Hexagonal ReSTe from first principles

ReSTe was built from MoSTe (P63mc; itself made from MoS2 by substitution) by replacing Mo by Re.

PBE+D3(BJ): plane-wave DFT (GPAW), gave the structure

Computing times, on virtual CPUs of a shared server
Method | k-points | One run
PBE+D3(BJ) (GPAW) | 12×12×3 | 2.3 min on 2 CPUs
r2SCAN (VASP) | 12×12×3 | not given
One run is the wall time to compute the 6-atom cell from scratch, at fixed geometry with those k-points, plus any analysis of its bands, orbitals and charges, which differs between methods.

The density of states is a broadened average over interpolated bands, and can be 20% or more from the value at the Fermi level itself. The formation energy's elemental references include the S8 molecule.

Hexagonal, P63mc (No. 186), with a = 3.228 Å, c = 13.084 Å
S 2b (1/3, 2/3, 0.1241)
Re 2b (2/3, 1/3, 0.2341)
Te 2b (1/3, 2/3, 0.3917)

Property | PBE+D3(BJ)
Formation energy (eV/atom) | −0.116
Volume per atom (Å³) | 19.68
Density of states at E_F (states/eV per atom) | 0.77

It has no band gap in PBE+D3(BJ), and the states at the Fermi level are mainly Re d.

At 0 K, local-orbital LDA in the program SIESTA finds no imaginary vibration at the zone centre.